Relaxed structures from a DFT study of La on Ta's site in Ta3N5 (Cmcm)

They can include metastable forms and reference structures, such as a clean host or a free molecule. Learned potentials proposed many of the starting structures, and made any amorphous part.

A periodic cell (LaN50Ta29, charge -2), relaxed in r2SCAN:
80
Lattice="0 -10.2616 0 0 0 10.2984 -9.6807 -5.1308 0" pbc="T T T"
Ta -9.675 -6.578 0.539
Ta -7.747 -11.624 0.611
Ta -3.863 -11.611 0.613
N -0.005 -7.002 0.553
Ta -5.814 -6.482 0.611
Ta -1.939 -6.488 0.611
N -5.777 -12.236 0.707
N -7.736 -7.125 0.746
N -3.909 -7.107 0.695
N -1.941 -1.978 0.75
N -9.636 -15.026 0.996
N -7.727 -9.776 1.223
N -3.845 -9.756 1.232
N -5.835 -4.627 1.23
N -1.965 -4.637 1.219
Ta -5.791 -13.31 2.572
N -7.592 -12.443 2.574
Ta -7.763 -8.254 2.571
La -0.021 -8.333 2.574
Ta -3.909 -8.182 2.572
N -5.821 -7.507 2.573
N -2.118 -7.289 2.571
Ta -1.936 -3.115 2.57
N -0.002 -2.513 2.571
N -3.866 -2.382 2.571
N -7.718 -9.777 3.925
N -3.842 -9.757 3.913
N -5.836 -4.627 3.915
N -1.969 -4.638 3.925
N -9.629 -15.028 4.153
N -5.777 -12.235 4.436
N -7.738 -7.124 4.394
N -3.911 -7.109 4.446
N -1.942 -1.98 4.392
Ta -7.749 -11.627 4.539
Ta -3.865 -11.61 4.535
Ta -5.818 -6.481 4.535
Ta -1.943 -6.485 4.538
N -0.008 -7.008 4.593
Ta -9.677 -6.58 4.612
Ta -7.717 -8.912 5.77
Ta -3.87 -8.881 5.764
Ta -5.806 -3.753 5.761
Ta -1.959 -3.776 5.773
Ta -9.678 -14.084 5.86
N -7.731 -13.444 5.938
N -9.675 -8.376 5.914
N -5.803 -8.291 5.923
N -1.935 -8.316 5.939
N -3.869 -3.152 5.915
N -7.674 -10.735 6.399
N -3.87 -10.739 6.375
N -5.807 -5.609 6.376
N -2.007 -5.601 6.398
N -0.019 -0.561 6.462
N -5.782 -12.96 7.721
N -9.67 -12.895 7.722
Ta -7.706 -12.278 7.724
Ta -3.854 -12.279 7.723
N -7.723 -7.857 7.724
N -3.878 -7.826 7.722
Ta -9.668 -7.235 7.722
Ta -5.798 -7.151 7.724
Ta -1.936 -7.145 7.725
N -1.946 -2.732 7.721
N -7.661 -10.738 9.046
N -2.007 -5.602 9.042
N -0.012 -0.561 8.984
N -3.866 -10.74 9.067
N -5.805 -5.609 9.066
N -7.732 -13.447 9.509
N -9.677 -8.375 9.535
N -5.804 -8.293 9.524
N -1.935 -8.317 9.509
N -3.869 -3.153 9.531
Ta -9.678 -14.087 9.582
Ta -7.72 -8.911 9.671
Ta -3.873 -8.882 9.676
Ta -5.809 -3.753 9.682
Ta -1.961 -3.776 9.668

A periodic cell (LaN50Ta29), relaxed in r2SCAN:
80
Lattice="0 -10.2616 0 0 0 10.2984 -9.6807 -5.1308 0" pbc="T T T"
Ta -7.758 -11.639 0.632
Ta -3.888 -11.597 0.606
N -0.006 -7.09 0.577
Ta -5.79 -6.468 0.602
Ta -1.923 -6.499 0.633
N -5.795 -12.221 0.722
N -3.889 -7.095 0.712
Ta -9.677 -6.753 0.735
N -9.658 -15.152 0.757
N -7.704 -7.121 0.788
N -1.975 -1.976 0.785
N -7.727 -9.778 1.228
N -3.838 -9.751 1.229
N -5.851 -4.623 1.226
N -1.951 -4.64 1.224
Ta -5.833 -13.331 2.573
N -7.647 -12.504 2.574
La -0.019 -8.569 2.573
Ta -7.623 -8.287 2.573
Ta -3.869 -8.197 2.575
N -5.777 -7.542 2.574
N -2.057 -7.347 2.574
Ta -2.069 -3.153 2.572
N -0.001 -2.465 2.575
N -3.906 -2.42 2.572
N -7.726 -9.778 3.926
N -3.83 -9.752 3.92
N -5.849 -4.623 3.924
N -1.947 -4.638 3.927
N -9.654 -15.15 4.39
N -5.794 -12.222 4.424
N -7.705 -7.123 4.359
N -3.891 -7.096 4.434
Ta -9.678 -6.751 4.419
N -1.975 -1.978 4.363
Ta -7.76 -11.64 4.519
Ta -3.888 -11.598 4.547
Ta -1.925 -6.497 4.515
N -0.007 -7.091 4.569
Ta -5.794 -6.467 4.55
Ta -7.694 -8.893 5.766
Ta -3.864 -8.864 5.769
Ta -1.991 -3.756 5.773
Ta -5.823 -3.737 5.772
Ta -0.006 -8.815 5.905
N -5.804 -8.279 5.92
N -9.678 -8.221 5.873
N -3.876 -3.145 5.914
N -7.717 -13.383 5.951
N -1.96 -8.26 5.959
N -7.698 -10.704 6.382
N -3.868 -10.727 6.375
N -5.821 -5.597 6.378
N -2 -5.569 6.382
N -9.68 -5.394 6.994
N -5.772 -12.934 7.725
N -9.677 -12.769 7.723
Ta -3.857 -12.262 7.725
Ta -7.691 -12.217 7.725
N -7.737 -7.884 7.725
N -3.904 -7.798 7.725
Ta -9.668 -7.256 7.724
Ta -5.808 -7.136 7.725
Ta -1.976 -7.082 7.725
N -1.941 -2.75 7.724
N -0.001 -0.264 8.449
N -7.692 -10.703 9.066
N -3.862 -10.728 9.071
N -5.816 -5.598 9.069
N -1.996 -5.568 9.065
N -7.719 -13.386 9.498
Ta -0.008 -8.816 9.542
N -5.806 -8.28 9.532
N -1.962 -8.261 9.49
N -3.877 -3.147 9.536
N -9.679 -8.218 9.575
Ta -7.696 -8.89 9.677
Ta -3.867 -8.865 9.675
Ta -1.995 -3.754 9.673
Ta -5.825 -3.737 9.672

A periodic cell (LaN50Ta29, charge +2), relaxed in r2SCAN:
80
Lattice="0 -10.2616 0 0 0 10.2984 -9.6807 -5.1308 0" pbc="T T T"
N -9.677 -12.232 0.603
Ta -3.876 -11.613 0.607
N -0.01 -10.051 0.643
Ta -5.782 -6.483 0.605
N -5.785 -12.239 0.727
Ta -7.708 -11.643 0.66
N -3.878 -7.118 0.713
Ta -9.668 -6.79 0.738
Ta -1.95 -6.507 0.665
N -7.692 -7.141 0.782
N -1.973 -2.009 0.782
N -7.704 -9.796 1.238
N -3.834 -9.772 1.229
N -1.96 -4.662 1.238
N -5.839 -4.641 1.225
N -7.654 -12.556 2.575
La -0.004 -8.679 2.564
Ta -7.609 -8.281 2.573
Ta -3.862 -8.233 2.575
N -9.671 -7.584 2.577
N -5.766 -7.556 2.572
N -2.03 -7.406 2.576
Ta -5.822 -3.105 2.575
Ta -2.067 -3.146 2.572
N -3.903 -2.438 2.575
N -7.7 -9.797 3.911
N -3.829 -9.772 3.921
N -1.948 -4.657 3.915
N -5.84 -4.642 3.926
N -5.787 -12.241 4.424
N -7.692 -7.15 4.365
N -3.884 -7.114 4.43
Ta -9.67 -6.786 4.42
N -1.971 -2.002 4.366
N -9.644 -15.177 4.519
Ta -7.712 -11.641 4.494
Ta -3.878 -11.614 4.545
N 0 -7.106 4.546
Ta -5.788 -6.482 4.55
Ta -1.955 -6.501 4.489
Ta -7.67 -8.916 5.751
Ta -3.869 -8.886 5.767
Ta -5.803 -3.759 5.774
Ta -1.996 -3.78 5.753
Ta -9.679 -13.749 5.852
N -9.667 -8.259 5.869
N -5.797 -8.297 5.923
N -3.867 -3.167 5.915
N -7.697 -13.415 5.966
N -1.97 -8.281 5.967
N -7.675 -10.729 6.366
N -3.853 -10.748 6.374
N -5.817 -5.618 6.378
N -2.008 -5.591 6.368
N -0.06 -0.254 7.116
N -5.755 -12.939 7.724
N -9.67 -12.763 7.729
Ta -3.854 -12.275 7.724
Ta -7.648 -12.217 7.729
N -7.731 -7.9 7.723
N -3.902 -7.809 7.726
Ta -9.662 -7.395 7.726
Ta -5.789 -7.15 7.726
Ta -2 -7.079 7.727
N -1.927 -2.748 7.725
N -9.584 -5.387 8.344
N -7.665 -10.726 9.082
N -3.846 -10.75 9.073
N -5.811 -5.618 9.07
N -1.999 -5.594 9.083
N -7.694 -13.411 9.491
N -5.797 -8.297 9.53
N -1.965 -8.294 9.474
N -3.868 -3.169 9.535
Ta -9.679 -13.751 9.612
N -9.671 -8.26 9.579
Ta -7.671 -8.913 9.693
Ta -3.87 -8.887 9.679
Ta -5.803 -3.76 9.672
Ta -2 -3.781 9.696

A periodic cell (LaN50Ta29, charge -1, atomic moments summing to 0.8 μB), relaxed in r2SCAN:
80
Lattice="0 -10.2616 0 0 0 10.2984 -9.6807 -5.1308 0" pbc="T T T"
Ta -9.674 -6.629 0.543
Ta -7.745 -11.63 0.626
Ta -3.865 -11.61 0.611
N -0.004 -7.036 0.566
Ta -5.811 -6.482 0.609
Ta -1.936 -6.49 0.62
N -5.777 -12.232 0.711
N -7.732 -7.129 0.749
N -3.904 -7.105 0.698
N -1.943 -1.984 0.75
N -9.647 -15.053 0.939
N -7.735 -9.775 1.225
N -3.842 -9.757 1.23
N -5.836 -4.63 1.229
N -1.948 -4.637 1.222
Ta -5.794 -13.316 2.571
N -7.6 -12.468 2.573
La -0.027 -8.409 2.577
Ta -7.737 -8.253 2.571
Ta -3.903 -8.186 2.572
N -9.68 -7.576 2.572
N -5.818 -7.52 2.572
N -2.106 -7.306 2.572
Ta -1.955 -3.114 2.569
N -3.864 -2.394 2.571
N -7.741 -9.777 3.923
N -3.834 -9.756 3.914
N -5.838 -4.629 3.918
N -1.945 -4.635 3.924
N -9.606 -15.056 4.212
N -5.778 -12.233 4.433
N -7.731 -7.136 4.394
N -3.906 -7.106 4.443
N -1.943 -1.984 4.391
Ta -7.75 -11.632 4.526
Ta -3.866 -11.608 4.536
Ta -5.812 -6.48 4.539
Ta -1.937 -6.488 4.522
N -0.006 -7.036 4.582
Ta -9.673 -6.631 4.589
Ta -7.704 -8.916 5.774
Ta -3.868 -8.88 5.764
Ta -5.812 -3.752 5.762
Ta -1.975 -3.777 5.775
Ta -9.678 -14.034 5.88
N -7.727 -13.432 5.945
N -9.676 -8.345 5.914
N -5.802 -8.293 5.922
N -1.941 -8.303 5.944
N -3.871 -3.153 5.914
N -7.666 -10.737 6.39
N -3.867 -10.738 6.373
N -5.813 -5.608 6.375
N -2.018 -5.599 6.39
N -0.032 -0.524 6.508
N -5.78 -12.955 7.723
N -9.673 -12.884 7.722
Ta -7.694 -12.263 7.727
Ta -3.857 -12.272 7.724
N -7.726 -7.869 7.722
N -3.888 -7.819 7.722
Ta -9.672 -7.246 7.719
Ta -5.804 -7.146 7.724
Ta -1.958 -7.13 7.722
N -1.949 -2.739 7.723
N -9.674 -5.651 8.938
N -7.667 -10.736 9.056
N -3.862 -10.738 9.069
N -5.814 -5.608 9.068
N -2.006 -5.6 9.051
N -7.728 -13.431 9.507
N -9.678 -8.345 9.532
N -5.805 -8.293 9.525
N -1.944 -8.305 9.5
N -3.873 -3.156 9.532
Ta -0.001 -8.9 9.572
Ta -7.708 -8.914 9.669
Ta -3.872 -8.879 9.677
Ta -5.813 -3.752 9.68
Ta -1.978 -3.778 9.667

A periodic cell (LaN50Ta29, charge +1, atomic moments summing to 0.7 μB), relaxed in r2SCAN:
80
Lattice="0 -10.2616 0 0 0 10.2984 -9.6807 -5.1308 0" pbc="T T T"
Ta -7.738 -11.633 0.643
Ta -3.887 -11.596 0.605
N -0.004 -7.101 0.583
Ta -5.79 -6.466 0.603
Ta -1.939 -6.497 0.643
N -9.669 -15.157 0.71
N -5.794 -12.221 0.721
N -3.888 -7.096 0.711
Ta -9.676 -6.76 0.74
N -7.702 -7.122 0.785
N -1.976 -1.983 0.785
N -7.717 -9.78 1.231
N -3.842 -9.752 1.227
N -5.851 -4.622 1.224
N -1.962 -4.644 1.229
Ta -5.83 -13.336 2.573
N -7.651 -12.516 2.574
La -0.017 -8.606 2.586
Ta -7.617 -8.28 2.572
Ta -3.868 -8.202 2.575
N -5.776 -7.537 2.573
N -2.048 -7.365 2.574
Ta -2.074 -3.146 2.572
N 0 -2.464 2.574
N -3.908 -2.418 2.573
N -7.712 -9.779 3.919
N -3.835 -9.752 3.92
N -5.848 -4.623 3.925
N -1.952 -4.643 3.922
N -9.668 -15.162 4.445
N -5.794 -12.221 4.424
N -7.704 -7.125 4.36
N -3.89 -7.097 4.433
Ta -9.678 -6.761 4.412
N -1.977 -1.984 4.362
Ta -7.74 -11.633 4.51
Ta -3.887 -11.596 4.546
Ta -5.794 -6.466 4.548
Ta -1.939 -6.496 4.504
N -0.005 -7.097 4.569
Ta -7.69 -8.896 5.761
Ta -3.873 -8.868 5.768
Ta -1.994 -3.76 5.763
Ta -5.815 -3.739 5.773
Ta -0.007 -8.713 5.871
N -5.806 -8.278 5.921
N -9.678 -8.226 5.869
N -3.875 -3.147 5.915
N -7.713 -13.39 5.957
N -1.967 -8.265 5.964
N -7.7 -10.707 6.375
N -3.865 -10.729 6.375
N -5.821 -5.598 6.377
N -2.001 -5.573 6.375
N -0.001 -0.253 7.043
N -5.77 -12.928 7.724
N -9.678 -12.767 7.723
Ta -3.86 -12.26 7.724
Ta -7.676 -12.208 7.726
N -7.742 -7.888 7.724
N -3.907 -7.796 7.724
Ta -9.672 -7.31 7.724
Ta -5.804 -7.134 7.723
Ta -1.992 -7.074 7.724
N -1.938 -2.744 7.723
N -9.677 -5.387 8.406
N -7.692 -10.707 9.072
N -3.86 -10.729 9.071
N -5.815 -5.599 9.068
N -1.992 -5.572 9.071
N -7.714 -13.394 9.491
N -5.808 -8.278 9.529
N -1.968 -8.267 9.483
N -3.875 -3.149 9.534
Ta -0.008 -8.715 9.575
N -9.679 -8.223 9.58
Ta -7.691 -8.893 9.682
Ta -3.876 -8.868 9.676
Ta -1.999 -3.76 9.683
Ta -5.816 -3.741 9.671

A periodic cell (LaN50Ta29, charge -2), relaxed in r2SCAN:
80
Lattice="0 -10.2616 0 0 0 10.2984 -9.6807 -5.1308 0" pbc="T T T"
Ta -9.673 -6.492 0.549
Ta -7.739 -11.641 0.639
Ta -3.865 -11.625 0.632
Ta -5.804 -6.493 0.633
Ta -1.927 -6.511 0.637
N 0 -7.082 0.747
N -5.804 -12.221 0.765
N -7.748 -7.075 0.752
N -3.875 -7.093 0.765
N -1.93 -1.949 0.752
N -0.002 -9.77 1.129
N -7.741 -9.791 1.233
N -3.911 -9.775 1.234
N -1.959 -4.666 1.235
N -5.78 -4.645 1.235
N -5.819 -7.561 2.547
N -0.004 -2.534 2.473
N -3.867 -2.429 2.54
N -7.735 -12.71 2.564
Ta -7.743 -8.287 2.556
Ta -0.011 -8.278 2.603
Ta -3.896 -8.242 2.563
N -1.946 -7.589 2.567
Ta -1.963 -3.158 2.553
Ta -5.808 -3.111 2.567
N -9.674 -15.033 3.716
N -7.711 -9.8 3.914
N -3.868 -9.764 3.933
N -1.956 -4.68 3.914
N -5.799 -4.635 3.932
N -9.675 -12.203 4.334
N -5.768 -12.209 4.334
N -7.747 -7.133 4.346
N -3.91 -7.071 4.338
N -1.948 -2.019 4.336
Ta -0.008 -1.414 4.327
Ta -3.847 -11.622 4.536
Ta -5.832 -6.494 4.539
Ta -7.728 -11.668 4.562
Ta -1.948 -6.547 4.562
Ta -7.754 -8.911 5.733
Ta -1.922 -3.785 5.726
Ta -3.91 -8.861 5.764
Ta -5.76 -3.727 5.763
N -5.808 -8.237 5.912
N -3.862 -3.106 5.917
La -9.67 -14.167 6.023
N -7.573 -13.264 5.967
N -9.678 -8.623 5.975
N -2.092 -8.144 5.968
N -0.07 -0.95 6.195
N -7.604 -10.714 6.385
N -3.837 -10.723 6.377
N -5.851 -5.589 6.376
N -2.074 -5.588 6.382
Ta -3.838 -12.26 7.734
N -7.734 -7.864 7.742
Ta -9.678 -7.234 7.697
Ta -5.821 -7.128 7.737
N -5.743 -12.947 7.793
Ta -7.67 -12.194 7.756
N -3.928 -7.811 7.791
Ta -1.977 -7.07 7.752
N -1.945 -2.75 7.752
N -9.673 -12.646 7.915
N -9.667 -5.581 8.953
N -7.654 -10.711 9.107
N -3.854 -10.727 9.075
N -5.811 -5.596 9.075
N -2.007 -5.588 9.105
N -1.958 -8.296 9.545
N -7.718 -13.417 9.552
Ta -0.003 -8.846 9.648
N -5.821 -8.265 9.575
N 0 -3.188 9.594
N -3.86 -3.134 9.582
Ta -7.743 -8.87 9.688
Ta -3.892 -8.877 9.674
Ta -5.798 -3.746 9.678
Ta -1.951 -3.745 9.685

A periodic cell (LaN50Ta29), relaxed in r2SCAN:
80
Lattice="0 -10.2616 0 0 0 10.2984 -9.6807 -5.1308 0" pbc="T T T"
Ta -7.721 -11.651 0.643
Ta -3.869 -11.611 0.64
Ta -9.668 -6.504 0.614
Ta -5.791 -6.477 0.641
Ta -1.937 -6.517 0.644
N -9.676 -12.236 0.751
N -5.804 -12.229 0.77
N -7.729 -7.072 0.77
N -3.864 -7.095 0.773
N -1.939 -1.944 0.769
N -9.677 -14.916 1.15
N -7.68 -9.811 1.249
N -3.871 -9.765 1.243
N -1.995 -4.679 1.249
N -5.802 -4.633 1.243
N -9.677 -7.699 2.413
Ta -7.661 -8.303 2.546
Ta -2.029 -3.171 2.548
N -7.746 -12.686 2.583
Ta -0.006 -8.251 2.625
Ta -3.861 -8.234 2.592
N -5.779 -7.569 2.556
N -1.927 -7.559 2.586
Ta -5.831 -3.104 2.597
N -3.897 -2.437 2.557
N -9.669 -14.984 3.778
N -7.706 -9.784 3.947
N -3.884 -9.752 3.943
N -1.954 -4.65 3.947
N -5.794 -4.622 3.943
Ta -9.675 -6.556 4.081
N -7.724 -7.098 4.286
N -1.95 -1.966 4.289
N -9.676 -12.233 4.368
N -5.792 -12.207 4.392
N -3.879 -7.068 4.383
Ta -3.862 -11.597 4.532
Ta -5.806 -6.467 4.533
Ta -7.773 -11.663 4.597
Ta -1.898 -6.53 4.595
Ta -7.699 -8.857 5.733
Ta -1.967 -3.721 5.734
Ta -3.881 -8.851 5.793
Ta -5.788 -3.718 5.797
N -5.831 -8.26 5.917
N -9.667 -8.043 5.894
N -3.834 -3.135 5.919
N -7.634 -13.312 5.982
N -2.039 -8.172 5.98
La -0.002 -9.293 6.14
N -9.673 -6.546 6.094
N -7.831 -10.674 6.401
N -3.798 -10.724 6.379
N -5.86 -5.593 6.379
N -1.84 -5.538 6.402
Ta -7.71 -12.21 7.742
Ta -1.943 -7.072 7.742
N -5.747 -12.923 7.765
Ta -3.837 -12.251 7.761
N -7.728 -7.893 7.789
N -3.918 -7.79 7.768
Ta -5.817 -7.118 7.764
N -1.934 -2.758 7.787
N -9.674 -12.735 7.885
Ta -9.667 -7.258 7.955
N -9.669 -5.566 8.923
N -7.664 -10.725 9.109
N -3.856 -10.725 9.087
N -5.811 -5.594 9.087
N -1.994 -5.593 9.111
N -7.721 -13.414 9.54
N -1.948 -8.287 9.539
N -5.794 -8.268 9.586
N -3.874 -3.137 9.584
Ta -7.688 -8.901 9.705
Ta -3.872 -8.869 9.695
Ta -0.002 -8.802 9.703
N -9.673 -8.352 9.661
Ta -1.988 -3.768 9.708
Ta -5.806 -3.738 9.694

A periodic cell (LaN50Ta29, charge +2), relaxed in r2SCAN:
80
Lattice="0 -10.2616 0 0 0 10.2984 -9.6807 -5.1308 0" pbc="T T T"
Ta -9.608 -6.474 0.55
Ta -7.73 -11.608 0.612
Ta -3.867 -11.605 0.592
Ta -5.739 -6.447 0.59
N -5.802 -12.201 0.746
N -7.682 -7.058 0.734
Ta -1.902 -6.528 0.667
N -1.899 -1.958 0.73
N -9.649 -12.231 0.752
N -3.836 -7.105 0.766
N -9.647 -14.909 1.141
N -3.883 -9.76 1.214
N -7.666 -9.75 1.203
N -2.041 -4.671 1.229
N -5.8 -4.625 1.201
N -9.644 -7.624 2.413
Ta -7.606 -8.277 2.534
Ta -5.838 -3.106 2.54
Ta -2.035 -3.129 2.489
N -3.887 -2.432 2.509
N -7.773 -12.706 2.577
Ta -3.813 -8.275 2.611
N -5.726 -7.569 2.59
N -1.892 -7.568 2.555
Ta -9.668 -13.475 2.671
N -0.043 -9.944 3.844
N -7.746 -9.736 3.922
N -5.672 -4.622 3.913
N -1.777 -4.618 3.868
N -3.663 -9.768 3.959
Ta -0.005 -1.558 4.1
N -5.816 -12.201 4.286
N -7.701 -7.01 4.318
N -1.96 -2.025 4.315
N -0.018 -7.203 4.448
Ta -1.851 -6.412 4.405
Ta -3.915 -11.624 4.499
N -3.775 -7.147 4.477
Ta -5.746 -6.457 4.516
Ta -7.781 -11.641 4.551
Ta -7.776 -8.808 5.725
Ta -4.008 -8.937 5.821
Ta -5.711 -3.697 5.759
Ta -1.886 -3.717 5.76
N -7.521 -13.217 5.935
N -5.868 -8.254 5.923
N -9.678 -7.957 5.877
N -3.78 -3.111 5.871
La -9.335 -14.533 6.171
N -4.38 -10.785 6.275
N -1.883 -5.679 6.277
N -7.868 -10.628 6.368
N -5.9 -5.557 6.354
N -2.071 -9.623 6.551
N -1.801 -10.769 6.914
N -3.779 -7.753 7.595
Ta -3.777 -12.194 7.686
Ta -7.651 -12.134 7.708
N -7.755 -7.726 7.741
Ta -5.776 -7.085 7.711
N -1.92 -2.982 7.748
N -5.708 -12.892 7.759
N -9.643 -12.764 7.769
Ta -1.847 -6.961 7.825
Ta -0.045 -2.088 7.855
N -9.573 -5.54 8.903
N -3.757 -10.702 9.049
N -7.671 -10.67 9.086
N -5.721 -5.57 9.055
N -1.854 -5.588 9.116
N -7.703 -13.363 9.495
N -9.656 -8.268 9.541
N -5.74 -8.254 9.47
N -1.907 -8.271 9.54
N -3.847 -3.099 9.546
Ta -5.781 -3.7 9.636
Ta -9.634 -13.92 9.696
Ta -3.815 -8.858 9.686
Ta -7.654 -8.831 9.657
Ta -1.977 -3.715 9.711

A periodic cell (LaN50Ta29, charge +4), relaxed in r2SCAN:
80
Lattice="0 -10.2616 0 0 0 10.2984 -9.6807 -5.1308 0" pbc="T T T"
Ta -7.765 -11.63 0.621
Ta -3.882 -11.613 0.593
Ta -9.63 -6.484 0.609
Ta -5.756 -6.45 0.599
N -5.827 -12.218 0.732
N -7.691 -7.083 0.721
Ta -1.912 -6.546 0.671
N -1.918 -1.975 0.695
N -9.669 -12.269 0.761
N -3.854 -7.104 0.751
N -7.656 -9.765 1.219
N -3.891 -9.762 1.2
N -0.007 -9.806 1.192
N -2.064 -4.67 1.224
N -5.852 -4.627 1.194
N -9.663 -7.609 2.424
Ta -7.628 -8.262 2.536
Ta -5.839 -3.098 2.521
Ta -2.046 -3.116 2.476
N -3.888 -2.391 2.506
N -7.767 -12.728 2.583
Ta -3.831 -8.264 2.59
N -1.917 -7.589 2.559
N -5.752 -7.521 2.587
Ta -9.665 -13.496 2.761
N -7.709 -9.713 3.931
N -3.773 -9.744 3.927
N -5.586 -4.617 3.875
N -1.849 -4.561 3.883
N -9.623 -15.001 4.069
Ta -0.031 -1.503 4.119
N -5.799 -12.209 4.313
N -7.728 -6.985 4.341
N -0.025 -7.035 4.328
N -1.977 -1.983 4.329
Ta -1.873 -6.361 4.383
Ta -7.808 -11.622 4.531
Ta -3.895 -11.582 4.477
N -3.793 -7.133 4.49
Ta -5.753 -6.438 4.47
Ta -7.838 -8.803 5.716
Ta -5.674 -3.642 5.665
Ta -4.109 -8.844 5.793
Ta -1.898 -3.68 5.77
N -7.551 -13.214 5.891
N -5.902 -8.265 5.889
N -3.794 -3.113 5.904
N -0.017 -2.796 5.892
N -4.154 -10.742 6.33
N -1.862 -5.652 6.271
N -6.061 -5.522 6.309
N -7.967 -10.625 6.364
N -1.976 -9.669 6.422
La -8.525 -4.802 6.447
N -1.316 -10.53 6.687
N -3.756 -7.757 7.529
N -9.667 -12.913 7.717
N -5.796 -12.898 7.741
Ta -3.926 -12.251 7.74
Ta -7.772 -12.129 7.685
N -7.732 -7.693 7.725
Ta -5.772 -7.072 7.737
Ta -1.819 -6.961 7.801
N -1.97 -2.794 7.753
Ta -0.039 -2.194 7.977
N -9.611 -5.605 8.932
N -3.767 -10.719 9.043
N -5.749 -5.574 9.037
N -7.692 -10.697 9.091
N -1.825 -5.589 9.101
N -5.73 -8.26 9.44
N -7.756 -13.39 9.484
N -1.925 -8.257 9.533
N -9.652 -8.376 9.577
Ta -5.841 -3.704 9.645
N -3.897 -3.14 9.553
Ta -9.676 -13.939 9.719
Ta -7.625 -8.871 9.692
Ta -3.815 -8.881 9.692
Ta -2.025 -3.742 9.72

A periodic cell (LaN50Ta29, charge -1, atomic moments summing to 0.8 μB), relaxed in r2SCAN:
80
Lattice="0 -10.2616 0 0 0 10.2984 -9.6807 -5.1308 0" pbc="T T T"
Ta -7.737 -11.643 0.632
Ta -3.873 -11.618 0.629
Ta -9.678 -6.502 0.57
Ta -5.805 -6.485 0.63
Ta -1.939 -6.511 0.634
N -0.004 -7.096 0.743
N -5.811 -12.223 0.762
N -7.747 -7.075 0.752
N -3.877 -7.091 0.763
N -1.94 -1.947 0.753
N -0.009 -9.777 1.129
N -7.721 -9.8 1.233
N -3.9 -9.77 1.234
N -1.98 -4.67 1.234
N -5.797 -4.639 1.234
N -0.005 -2.545 2.444
Ta -7.711 -8.294 2.543
N -5.807 -7.564 2.544
Ta -1.999 -3.161 2.543
N -3.887 -2.432 2.542
N -7.75 -12.702 2.569
Ta -0.016 -8.273 2.593
Ta -3.886 -8.237 2.568
N -1.942 -7.576 2.569
Ta -5.825 -3.108 2.574
N -9.677 -15.032 3.723
N -7.702 -9.799 3.918
N -3.875 -9.758 3.933
N -1.972 -4.668 3.917
N -5.805 -4.627 3.933
Ta -0.004 -1.436 4.217
N -7.739 -7.126 4.314
N -3.902 -7.066 4.348
N -1.955 -1.999 4.312
N -5.786 -12.203 4.35
N -0.004 -7.106 4.351
Ta -3.86 -11.613 4.528
Ta -5.826 -6.482 4.53
Ta -7.754 -11.67 4.562
Ta -1.935 -6.538 4.565
Ta -7.721 -8.896 5.725
Ta -1.96 -3.764 5.722
Ta -3.906 -8.859 5.767
Ta -5.778 -3.725 5.774
N -5.818 -8.241 5.911
N 0.001 -3.32 5.918
N -3.863 -3.11 5.914
N -7.6 -13.276 5.969
La -0.003 -9.11 6.036
N -2.085 -8.145 5.972
N -0.017 -1.065 6.166
N -7.729 -10.698 6.387
N -3.831 -10.722 6.374
N -5.859 -5.59 6.373
N -1.97 -5.565 6.386
Ta -3.843 -12.254 7.74
Ta -7.695 -12.209 7.749
Ta -5.825 -7.123 7.744
N -5.751 -12.937 7.78
N -7.735 -7.881 7.759
N -3.931 -7.8 7.783
Ta -9.675 -7.233 7.803
Ta -1.976 -7.076 7.752
N -1.946 -2.751 7.76
N -0.001 -7.554 7.895
N -9.676 -5.58 8.935
N -7.668 -10.719 9.101
N -3.863 -10.725 9.075
N -5.816 -5.595 9.076
N -2.003 -5.589 9.103
N -7.727 -13.417 9.542
N -1.96 -8.292 9.538
N -5.817 -8.266 9.577
N -0.003 -3.201 9.615
N -3.872 -3.134 9.579
Ta -7.729 -8.883 9.685
Ta -3.893 -8.873 9.678
Ta -0.009 -8.829 9.664
Ta -1.97 -3.752 9.685
Ta -5.805 -3.743 9.679

A periodic cell (LaN50Ta29, charge +1, atomic moments summing to 0.7 μB), relaxed in r2SCAN:
80
Lattice="0 -10.2616 0 0 0 10.2984 -9.6807 -5.1308 0" pbc="T T T"
Ta -7.72 -11.659 0.63
Ta -3.87 -11.603 0.632
Ta -9.675 -6.495 0.594
Ta -5.802 -6.475 0.636
Ta -1.947 -6.528 0.631
N 0 -7.109 0.73
N -5.803 -12.233 0.765
N -7.737 -7.076 0.758
N -3.875 -7.101 0.765
N -1.944 -1.946 0.761
N -0.002 -9.784 1.129
N -7.661 -9.813 1.241
N -3.873 -9.762 1.238
N -2.024 -4.68 1.241
N -5.812 -4.632 1.237
N -0.002 -2.586 2.377
Ta -7.663 -8.31 2.535
Ta -2.037 -3.178 2.541
N -7.748 -12.678 2.575
Ta -3.868 -8.23 2.585
Ta -0.01 -8.232 2.601
N -5.792 -7.56 2.563
N -1.935 -7.547 2.576
Ta -5.834 -3.103 2.593
N -3.895 -2.429 2.567
N -9.672 -14.976 3.74
N -7.715 -9.773 3.942
N -3.89 -9.747 3.936
N -5.788 -4.619 3.936
N -1.954 -4.64 3.941
Ta 0 -1.417 3.981
N -7.75 -7.079 4.294
N -1.933 -1.94 4.303
N -5.797 -12.204 4.39
N -3.883 -7.062 4.377
N 0 -7.1 4.35
Ta -3.873 -11.587 4.518
Ta -5.805 -6.457 4.517
Ta -7.777 -11.656 4.577
Ta -1.902 -6.524 4.575
Ta -7.67 -8.861 5.733
Ta -2.003 -3.727 5.734
Ta -3.872 -8.85 5.787
Ta -5.809 -3.719 5.796
N -5.823 -8.269 5.906
N -9.673 -8.062 5.906
N -3.85 -3.145 5.906
N -7.658 -13.307 5.967
N -2.028 -8.168 5.967
N -9.664 -6.641 6.035
La -0.006 -9.288 6.106
N -7.824 -10.669 6.395
N -3.781 -10.721 6.372
N -5.914 -5.593 6.37
N -1.859 -5.533 6.396
N -5.756 -12.924 7.748
Ta -7.72 -12.206 7.734
Ta -1.947 -7.068 7.733
Ta -3.857 -12.241 7.755
N -7.736 -7.883 7.774
N -3.918 -7.786 7.758
Ta -5.812 -7.109 7.759
N -1.938 -2.74 7.764
N -9.679 -12.747 7.865
Ta -9.678 -7.324 8.004
N -9.679 -5.588 8.897
N -7.665 -10.723 9.102
N -3.868 -10.725 9.081
N -5.805 -5.596 9.081
N -2.005 -5.59 9.103
N -7.728 -13.412 9.527
N -1.951 -8.281 9.528
N -5.794 -8.264 9.572
N -3.886 -3.134 9.567
Ta -7.669 -8.905 9.705
Ta -3.872 -8.869 9.69
Ta -0.005 -8.812 9.684
Ta -2.018 -3.774 9.714
Ta -5.816 -3.741 9.691
N 0 -3.245 9.666
